Crystal record: Cr6SnPb (Pm-3)

Cr6SnPb was built from Mo3Sn (Pm-3n) by replacing 50% of the Sn by Pb in an ordered pattern, then replacing Mo by Cr. Relaxed with r2SCAN (GPAW) in place of r2SCAN (VASP), this cell has a mean distance to the nearest neighbour of 2.40 Å in place of 2.36 Å, so its geometry is uncertain.

The geometry is from r2SCAN (VASP, 450 eV cutoff) under symmetry constraints. Single-point runs followed with RPA@r2SCAN (VASP). Values from PBEsol (GPAW) follow a separate relaxation.

Computing times, on virtual CPUs of a shared AMD EPYC server
Method | k-points | One run
r2SCAN (VASP) | 8×8×8 | not given
r2SCAN (GPAW) | 8×8×8 | 3.4 min on 8 CPUs
PBEsol (GPAW) | 8×8×8 | 4.2 min on 2 CPUs
v2-sregTM (VASP) | 8×8×8 | not given
RPA@r2SCAN (VASP) | n/a | not given
PBEsol+DMFT (w2dynamics) | 10×10×10 | not given
One run is the wall time to compute the 8-atom cell from scratch, at fixed geometry with those k-points, plus any analysis of its bands, orbitals and charges, which differs between methods. The RPA's time for a cell covers about twenty starts of its program, on the primitive cell and several k-meshes, which count as one run. DMFT's k-points and times are for primitive cells, which can have fewer atoms, and one run covers its bands and all the iterations of its loop.

The properties listed below are for a state with no moment on Cr. The RPA's numerical error is about 5 meV per atom in a crystal with a clear gap and 15 in one without, or at times three times that, so it doesn't resolve smaller differences. Its formation energies count from magnetic elements whose own energies can be 0.1 to 0.2 eV per atom off. The density of states is a broadened average over interpolated bands, and can be 20% or more from the value at the Fermi level itself.

The crystal is cubic (Pm-3). Its primitive cell in JSON:
{"lattice_angstrom": [[-4.7941, 0.0, 0.0], [0.0, -4.7941, 0.0], [0.0, 0.0, 4.7941]], "species": ["Cr", "Cr", "Cr", "Cr", "Cr", "Cr", "Pb", "Sn"], "fractional": [[0.2646, 0.0, 0.5], [0.7354, 0.0, 0.5], [0.5, 0.7354, 0.0], [0.5, 0.2646, 0.0], [0.0, 0.5, 0.7354], [0.0, 0.5, 0.2646], [0.0, 0.0, 0.0], [0.5, 0.5, 0.5]]}

At 0 K, the machine-learned potential MACE-MPA-0 finds it unstable, with imaginary vibration in a supercell of 64 atoms (down to 53i cm⁻¹). In r2SCAN it is unstable against its elements.

Property | r2SCAN | PBEsol | RPA@r2SCAN
Formation energy (eV/atom) | 0.685 | 0.397 | 0.325
Volume per atom (Å³) | 13.77 | 13.57 | n/a
Density of states at E_F (states/eV per atom) | 0.99 | 0.95 | n/a

It has no band gap in r2SCAN, and the states at the Fermi level are mainly Cr d. Dynamical mean-field theory (PBEsol+DMFT in w2dynamics; U = 4.5 eV and J = 0.7 eV on Cr d) describes the paramagnet at 600 K. Such results depend on U and J. The paramagnet is a Fermi liquid. It has a mass enhancement of 1.5 and no large unscreened d moment.